Crystal record: ZrTi4 (I4/m)

The starting structure is a calculated one from the Alexandria database (agm005545462).

Our DFT code relaxed the cell in r2SCAN, with our DFT code's soft PAW datasets, plane waves to 500 eV, Gaussian smearing of 0.1 eV. That geometry also served for the hybrid HSE06 (our DFT code). A copy was also relaxed with PBEsol (our DFT code) and the machine-learned potential PET-MAD-S 1.6.

Computing times, on virtual CPUs of a shared AMD EPYC server
Method | k-points | One run
r2SCAN (our DFT code) | 10×10×10 | 53 s on 1 CPU
r2SCAN (VASP) | 10×10×10 | not given
PBEsol (our DFT code) | 10×10×10 | 31 s on 1 CPU
r2SCAN (our DFT code, second run) | 10×10×10 | 36 s on 1 CPU
MS-B86bl (VASP) | 10×10×10 | not given
HSE06 (our DFT code) | 10×10×10 | 53 s on 8 CPUs
HSEsol (our DFT code) | 10×10×10 | 58 s on 8 CPUs
PET-MAD-S 1.6 | n/a | under 1 s on 1 CPU
One run is the wall time to compute the 5-atom cell from scratch, at fixed geometry with those k-points, plus any analysis of its bands, orbitals and charges, which differs between methods.

HSE06 tends to make a metal's bands too wide and its moments too large, so a GGA is often nearer to measurement. The density of states is a broadened average over interpolated bands, and can be 20% or more from the value at the Fermi level itself.

The crystal is tetragonal, I4/m (No. 87), with a = 6.642 Å, c = 4.190 Å. Its sites are Ti 8h (0.192, 0.407, 0); Zr 2a (0, 0, 0).

Property | r2SCAN | HSE06 | PBEsol | PET-MAD-S 1.6
Formation energy (eV/atom) | 0.083 | n/a | 0.064 | 0.085
Volume per atom (Å³) | 18.48 | n/a | 17.77 | 18.90
Bulk modulus (GPa) | n/a | n/a | 109 | 78
Density of states at E_F (states/eV per atom) | 1.35 | 0.90 | 1.46 | n/a
Shear modulus (GPa) | n/a | n/a | 37 | 16
Debye temperature from elasticity (K) | n/a | n/a | 339 | 227
Highest phonon at Γ (cm⁻¹) | n/a | n/a | 228 | 193

It has no band gap in r2SCAN, and the states at the Fermi level are mainly Ti d. It has none in HSE06 or HSEsol either.

At 0 K, PBEsol finds no imaginary vibration at the zone centre. In r2SCAN it is unstable against its elements.